Relaxed structures: TiMo2Si6

Shear strain was applied to TiMo2Si6 between [010] and [001]. The strain is the decrease of the right angle between them, in hundredths of a radian. Indices refer to the conventional cell of the ordered crystal (C222). On the hexagonal axes of the simpler crystal in which Ti and Mo aren't told apart, [001] is of the type <0001> and [010] is of the type <10-10>. Only the atoms relaxed in the strained cells.

TiMo2Si6 (C222), +1.5% shear strain between [010] and [001], relaxed in PBEsol (GPAW):
{"group": "C2", "cell": {"a": 8.035, "b": 4.665, "c": 6.46, "beta": 90.86}, "sites": [["Mo", "4c", 0.2496, 0.7495, 0.8321], ["Si", "4c", 0.0817, 0.2431, 0.8317], ["Si", "4c", 0.0835, 0.755, 0.1682], ["Si", "4c", 0.158, 0.0016, 0.4998], ["Ti", "2b", 0, 0.5014, 0.5]]}

TiMo2Si6 (C222), +3% shear strain between [010] and [001], relaxed in PBEsol (GPAW):
{"group": "C2", "cell": {"a": 8.035, "b": 4.665, "c": 6.46, "beta": 91.72}, "sites": [["Mo", "4c", 0.2493, 0.7491, 0.8321], ["Si", "4c", 0.0809, 0.2422, 0.8316], ["Si", "4c", 0.0844, 0.754, 0.1681], ["Si", "4c", 0.158, 0.0033, 0.4997], ["Ti", "2b", 0, 0.5028, 0.5]]}

TiMo2Si6 (C222), +4.5% shear strain between [010] and [001], relaxed in PBEsol (GPAW):
{"group": "C2", "cell": {"a": 8.036, "b": 4.665, "c": 6.461, "beta": 92.58}, "sites": [["Mo", "4c", 0.2489, 0.7486, 0.8321], ["Si", "4c", 0.08, 0.2414, 0.8314], ["Si", "4c", 0.0853, 0.753, 0.168], ["Si", "4c", 0.1581, 0.0049, 0.4995], ["Ti", "2b", 0, 0.5042, 0.5]]}
